Relaxed structures: CoNiC2O6

In CoNiC2O6, every Co atom was replaced by Cr, Mn, Fe or Zn. Each began in the structure of CoNiC2O6, and the atoms and the lattice relaxed within its symmetry.

MnNiC2O6 (R-3), held on the lattice of CoNiC2O6, spin-polarized, relaxed in PBE (VASP):
{"group": "R-3", "cell": {"a": 4.661, "c": 14.953}, "sites": [["C", "6c", 0, 0, 0.2533], ["Mn", "3b", 0, 0, 0.5], ["Ni", "3a", 0, 0, 0], ["O", "18f", 0.0077, 0.7261, 0.7475]]}
